Magnetic moments of Mn2SbNbO7 (Ima2)

The starting structure is that of Sb2Pb2O7 (Ima2), with Pb replaced by Mn, and the Sb on one of its sites replaced by Nb.

VASP relaxed the atoms and the lattice in PBE+U, with PBE PAW potentials (O, Mn_pv, Nb_pv, Sb), a 520 eV cutoff, Gaussian smearing of 0.05 eV, U = 3.9 eV on Mn d and 4×4×4 k-points along the computed cell's own vectors. r2SCAN was run once at that geometry, with no U, from the same starting spins. The spins are collinear and spin–orbit coupling is left out, so no moment has an orbital part. An atom's moment is the part within a sphere round it, so the atoms' moments needn't add up to the cell's. In a test, such moments on V to Ni lay typically 0.2 to 0.4 μB from measured ordered moments. In a test, a search of spin orders like the one below ended with antiparallel spins for three in four known antiferromagnets, and with parallel ones for seven in eight ferromagnets.

Computing times, on virtual CPUs of a shared server
Method | k-points | Work | Runs | Total CPU time
PBE+U (VASP) | 4×4×4 | 1 cell of 22 atoms, relaxed | 6 | 2.3 h
r2SCAN (VASP) | 4×4×4 | 1 cell of 22 atoms, fixed geometry | 1 | 52 min
A total includes any relaxation, mostly from another method's geometry, and further runs for band edges, spin states, other properties or references, whose cells and meshes can differ.

The PBE+U formation energy is against the pure elements, each relaxed by the same method but with no U on Mn. It includes the fitted corrections of Wang et al. (2021) that the Materials Project uses: −0.687 eV for each O and −1.668 eV for each Mn. In a test on known compounds, such values lay typically 0.05 eV per atom from measured enthalpies, and over 0.18 in one case of ten. It doesn't show whether the crystal is stable against other compounds.

The crystal is orthorhombic, Ima2 (No. 46), with a = 10.620 Å, b = 7.300 Å, c = 7.458 Å. These and the sites are of the conventional cell, and the computed one has 22 atoms.

Element | Site | Position | Spin moment in PBE+U (μB) | Spin moment in r2SCAN (μB)
O | 8c | 0.1235, 0.5415, 0.4777 | 0.00 | 0.00
O | 8c | 0.0794, 0.2506, 0.2817 | 0.01 | 0.02
O | 8c | 0.1210, 0.5767, 0.0786 | 0.00 | 0.00
O | 4b | 3/4, 0.1502, 0.2769 | −0.01 | −0.02
Mn | 4b | 1/4, 0.2938, 0.4172 | 4.61 | 4.52
Mn | 4a | 0, 0, 0.2213 | −4.61 | −4.53
Nb | 4a | 0, 0, 0.7512 | −0.02 | −0.02
Sb | 4b | 3/4, 0.2372, 0.0207 | 0.00 | 0.00

Property | Method and value
Net spin moment of the 22-atom cell | PBE+U gives 0.00 μB, r2SCAN gives 0.00 μB
Formation energy | PBE+U gives −2.268 eV/atom
Volume | PBE+U gives 13.14 Å³ per atom

In PBE+U the state given has antiparallel spins that cancel, and a gap at the computed k-points. Its spins started with sizes of 5 μB on Mn. The crystal was first relaxed from a start with parallel spins, and two other patterns of signs were then tried at that geometry. The lower lay 14 meV per atom of Mn below the first state, so it was relaxed in its turn and is the one given. The first had parallel spins, with a net moment of 20.00 μB for this cell. An order that wasn't tried may lie lower. The relaxation kept the symmetry of the atoms and their starting spins. Any distortions of under 0.02 Å were then averaged out.